Relaxed structures: La2YNi2

In La2YNi2, every Y atom was replaced by Ca or Lu. Each began in the structure of La2YNi2, and the atoms and the lattice relaxed within its symmetry.

La2YNi2 (Cmmm), relaxed in PBEsol (our DFT code):
{"group": "Cmmm", "cell": {"a": 4.327, "b": 14.098, "c": 3.894}, "sites": [["La", "4i", 0, 0.1478, 0], ["Ni", "4j", 0, 0.2991, 0.5], ["Y", "2c", 0, 0.5, 0.5]]}

La2YNi2 (Cmmm), relaxed in BEEF-vdW (VASP):
{"group": "Cmmm", "cell": {"a": 4.441, "b": 14.498, "c": 3.96}, "sites": [["La", "4i", 0, 0.1473, 0], ["Ni", "4j", 0, 0.3012, 0.5], ["Y", "2c", 0, 0.5, 0.5]]}

La2YNi2 (Cmmm), relaxed in r2SCAN+rVV10 (our DFT code):
{"group": "Cmmm", "cell": {"a": 4.383, "b": 14.211, "c": 3.942}, "sites": [["La", "4i", 0, 0.1484, 0], ["Ni", "4j", 0, 0.2978, 0.5], ["Y", "2c", 0, 0.5, 0.5]]}

La2YNi2 (Cmmm), relaxed in HSE06 (our DFT code):
{"group": "Cmmm", "cell": {"a": 4.567, "b": 13.973, "c": 3.951}, "sites": [["La", "4i", 0, 0.1494, 0], ["Ni", "4j", 0, 0.2979, 0.5], ["Y", "2c", 0, 0.5, 0.5]]}

La2LuNi2 (Cmmm), relaxed in PBEsol (our DFT code):
{"group": "Cmmm", "cell": {"a": 4.295, "b": 13.826, "c": 3.888}, "sites": [["La", "4i", 0, 0.1441, 0], ["Lu", "2c", 0, 0.5, 0.5], ["Ni", "4j", 0, 0.2993, 0.5]]}

La2LuNi2 (Cmmm), relaxed in BEEF-vdW (VASP):
{"group": "Cmmm", "cell": {"a": 4.418, "b": 14.266, "c": 3.952}, "sites": [["La", "4i", 0, 0.1441, 0], ["Lu", "2c", 0, 0.5, 0.5], ["Ni", "4j", 0, 0.3011, 0.5]]}

La2LuNi2 (Cmmm), relaxed in r2SCAN+rVV10 (our DFT code):
{"group": "Cmmm", "cell": {"a": 4.346, "b": 13.877, "c": 3.939}, "sites": [["La", "4i", 0, 0.1441, 0], ["Lu", "2c", 0, 0.5, 0.5], ["Ni", "4j", 0, 0.2979, 0.5]]}

La2LuNi2 (Cmmm), relaxed in HSE06 (our DFT code):
{"group": "Cmmm", "cell": {"a": 4.553, "b": 13.844, "c": 3.916}, "sites": [["La", "4i", 0, 0.1474, 0], ["Lu", "2c", 0, 0.5, 0.5], ["Ni", "4j", 0, 0.2989, 0.5]]}
